Computed properties of SnCdHgZnS4 (Pm)

This crystal was built from MgCd2ZnTe4 (Pmm2; itself made from MgCdTe2 by substitution) by replacing 50% of the Cd by Hg in an ordered pattern, then replacing Te by S, then replacing Mg by Sn.

How was it computed?
We optimised the atoms and lattice with plane-wave PBEsol in our DFT code, keeping the symmetry. We then ran G0W0@r2SCAN (VASP) on the result.

Computing times, on virtual CPUs of a shared AMD EPYC server
Method | k-points | One run
PBEsol (our DFT code) | 6×3×4 | 51 s on 1 CPU
r2SCAN (our DFT code) | 6×3×4 | 42 s on 1 CPU
DSH+SOC (our DFT code) | 3×2×2 | 5.7 min on 2 CPUs
G0W0@r2SCAN (VASP) | 4×2×3 | not given
evGW@r2SCAN (VASP) | 3×2×2 | not given
One run is the wall time to compute the 8-atom cell from scratch, at fixed geometry with those k-points, plus any analysis of its bands, orbitals and charges, which differs between methods. One run of DSH+SOC (our DFT code) leaves out the run for its permittivity.

An atom moved by 0.9 Å as the cell relaxed, so its bonds may not be those that it was built with. The cell's proportions changed by 25% as it relaxed. Relaxed with PBEsol (VASP) in place of PBEsol (our DFT code), this cell has proportions that differ by 7%, so its geometry is uncertain. The G0W0@r2SCAN k-mesh misses a band edge, which was reached by a step of 0.28 eV along the PBEsol bands. Spin-orbit coupling is left out of the properties listed below, though the crystal holds Hg. The formation energy's elemental references include the S8 molecule.

Where are the atoms?
{"space_group": "Pm (No. 6)", "abc_angstrom": [5.498, 3.959, 9.609], "angles": [90, 94.97, 90], "sites": [["Sn", "1b", 0.51, 0.5, 0.5328], ["Zn", "1b", 0.5284, 0.5, 0.0016], ["Hg", "1a", 0.9857, 0, 0.1535], ["Cd", "1a", 0.0023, 0, 0.7699], ["S", "1b", 0.7538, 0.5, 0.2148], ["S", "1a", 0.299, 0, 0.9871], ["S", "1b", 0.7195, 0.5, 0.7931], ["S", "1a", 0.2014, 0, 0.5473]]}

What is known of its stability?
At 0 K, PBEsol finds almost no stiffness against one strain, though PBEsol in the program VASP finds no imaginary vibration at the zone centre.

What does the calculation predict?
Property | PBEsol | G0W0@r2SCAN
Band gap (eV) | 1.41 | 2.45
Formation energy (eV/atom) | −0.443 | n/a
Volume per atom (Å³) | 26.05 | n/a
Mean static permittivity | 10.4 | n/a

In PBEsol the gap is indirect; the valence edge is mainly S p. In VASP, PBEsol gives a volume per atom of 25.34 Å³. evGW@r2SCAN tends to overestimate gaps. The self-consistent evGW@r2SCAN in the program VASP gives a band gap of 2.68 eV. BEEF-vdW in the program VASP disagrees on the volume per atom, giving 28.52 Å³. The hybrid HSE06 in our DFT code has no result, as it relaxes the crystal to another structure. The hybrid HSE06 in the program VASP has no result, as it relaxes the crystal to another structure.